Relaxed structures: PdNiTe4

Shear strain was applied to PdNiTe4 between [001] and [010]. The strain is the decrease of the right angle between them, in hundredths of a radian. Indices refer to the conventional cell of the ordered crystal (P2/m). On the hexagonal axes of the simpler crystal in which Ni and Pd aren't told apart, [001] is of the type <10-10> and [010] is of the type <11-20>. Only the atoms relaxed in the strained cells.

PdNiTe4 (P2/m), relaxed in LDA (VASP):
{"group": "P2/m", "cell": {"a": 5.063, "b": 3.905, "c": 6.802, "beta": 90.07}, "sites": [["Ni", "1a", 0, 0, 0], ["Pd", "1f", 0, 0.5, 0.5], ["Te", "2m", 0.2658, 0, 0.6799], ["Te", "2n", 0.2549, 0.5, 0.1556]]}

PdNiTe4 (P2/m), +2.25% shear strain between [001] and [010], relaxed in r2SCAN+D3(BJ) (our DFT code):
{"group": "P-1", "cell": {"a": 3.942, "b": 5.179, "c": 6.864, "alpha": 89.89, "beta": 88.71, "gamma": 90.0}, "sites": [["Ni", "1a", 0, 0, 0], ["Pd", "1f", 0.5, 0, 0.5], ["Te", "2i", 0.0045, 0.2618, 0.3201], ["Te", "2i", 0.4944, 0.7465, 0.1558]]}

PdNiTe4 (P2/m), +2.25% shear strain between [001] and [010], relaxed in rVV10 (our DFT code):
{"group": "P-1", "cell": {"a": 4.029, "b": 5.323, "c": 7.01, "alpha": 89.85, "beta": 88.71, "gamma": 90.0}, "sites": [["Ni", "1a", 0, 0, 0], ["Pd", "1f", 0.5, 0, 0.5], ["Te", "2i", 0.0038, 0.2601, 0.3197], ["Te", "2i", 0.4954, 0.7484, 0.1559]]}

PdNiTe4 (P2/m), +2.25% shear strain between [001] and [010], relaxed in LDA (VASP):
{"group": "P-1", "cell": {"a": 3.906, "b": 5.063, "c": 6.802, "alpha": 89.91, "beta": 88.71, "gamma": 90.0}, "sites": [["Ni", "1a", 0, 0, 0], ["Pd", "1f", 0.5, 0, 0.5], ["Te", "2i", 0.0041, 0.2657, 0.3202], ["Te", "2i", 0.4952, 0.7451, 0.1555]]}

PdNiTe4 (P2/m), +2.25% shear strain between [001] and [010], relaxed in HSE06+D3(BJ) (our DFT code):
{"group": "P-1", "cell": {"a": 3.874, "b": 4.986, "c": 6.796, "alpha": 89.66, "beta": 88.71, "gamma": 90.0}, "sites": [["Ni", "1a", 0, 0, 0], ["Pd", "1f", 0.5, 0, 0.5], ["Te", "2i", 0.0037, 0.7312, 0.3198], ["Te", "2i", 0.4954, 0.2586, 0.1555]]}

PdNiTe4 (P2/m), +4.5% shear strain between [001] and [010], relaxed in r2SCAN+D3(BJ) (our DFT code):
{"group": "P-1", "cell": {"a": 3.943, "b": 5.179, "c": 6.866, "alpha": 89.89, "beta": 87.42, "gamma": 89.99}, "sites": [["Ni", "1a", 0, 0, 0], ["Pd", "1f", 0.5, 0, 0.5], ["Te", "2i", 0.0083, 0.2619, 0.3205], ["Te", "2i", 0.4897, 0.7465, 0.1554]]}

PdNiTe4 (P2/m), +4.5% shear strain between [001] and [010], relaxed in rVV10 (our DFT code):
{"group": "P-1", "cell": {"a": 4.029, "b": 5.323, "c": 7.012, "alpha": 89.85, "beta": 87.42, "gamma": 89.99}, "sites": [["Ni", "1a", 0, 0, 0], ["Pd", "1f", 0.5, 0, 0.5], ["Te", "2i", 0.0074, 0.2602, 0.3201], ["Te", "2i", 0.4911, 0.7485, 0.1556]]}

PdNiTe4 (P2/m), +4.5% shear strain between [001] and [010], relaxed in LDA (VASP):
{"group": "P-1", "cell": {"a": 3.906, "b": 5.063, "c": 6.803, "alpha": 89.91, "beta": 87.42, "gamma": 89.99}, "sites": [["Ni", "1a", 0, 0, 0], ["Pd", "1f", 0.5, 0, 0.5], ["Te", "2i", 0.0083, 0.2657, 0.3207], ["Te", "2i", 0.4905, 0.7453, 0.155]]}

PdNiTe4 (P2/m), +4.5% shear strain between [001] and [010], relaxed in HSE06+D3(BJ) (our DFT code):
{"group": "P-1", "cell": {"a": 3.875, "b": 4.986, "c": 6.797, "alpha": 89.66, "beta": 87.42, "gamma": 90.0}, "sites": [["Ni", "1a", 0, 0, 0], ["Pd", "1f", 0.5, 0, 0.5], ["Te", "2i", 0.0075, 0.731, 0.3208], ["Te", "2i", 0.4909, 0.2586, 0.1544]]}

PdNiTe4 (P2/m), +6.75% shear strain between [001] and [010], relaxed in r2SCAN+D3(BJ) (our DFT code):
{"group": "P-1", "cell": {"a": 3.944, "b": 5.179, "c": 6.868, "alpha": 89.89, "beta": 86.13, "gamma": 89.99}, "sites": [["Ni", "1a", 0, 0, 0], ["Pd", "1f", 0.5, 0, 0.5], ["Te", "2i", 0.0124, 0.2621, 0.3212], ["Te", "2i", 0.4849, 0.7464, 0.1547]]}

PdNiTe4 (P2/m), +6.75% shear strain between [001] and [010], relaxed in rVV10 (our DFT code):
{"group": "P-1", "cell": {"a": 4.031, "b": 5.323, "c": 7.014, "alpha": 89.85, "beta": 86.13, "gamma": 89.99}, "sites": [["Ni", "1a", 0, 0, 0], ["Pd", "1f", 0.5, 0, 0.5], ["Te", "2i", 0.0115, 0.2605, 0.3206], ["Te", "2i", 0.4863, 0.7485, 0.1551]]}

PdNiTe4 (P2/m), +6.75% shear strain between [001] and [010], relaxed in LDA (VASP):
{"group": "P-1", "cell": {"a": 3.908, "b": 5.063, "c": 6.805, "alpha": 89.91, "beta": 86.13, "gamma": 89.99}, "sites": [["Ni", "1a", 0, 0, 0], ["Pd", "1f", 0.5, 0, 0.5], ["Te", "2i", 0.0126, 0.266, 0.3216], ["Te", "2i", 0.4858, 0.7454, 0.1543]]}

PdNiTe4 (P2/m), +6.75% shear strain between [001] and [010], relaxed in HSE06+D3(BJ) (our DFT code):
{"group": "P-1", "cell": {"a": 3.876, "b": 4.986, "c": 6.799, "alpha": 89.66, "beta": 86.13, "gamma": 89.99}, "sites": [["Ni", "1a", 0, 0, 0], ["Pd", "1f", 0.5, 0, 0.5], ["Te", "2i", 0.0127, 0.7306, 0.3222], ["Te", "2i", 0.4849, 0.259, 0.1529]]}
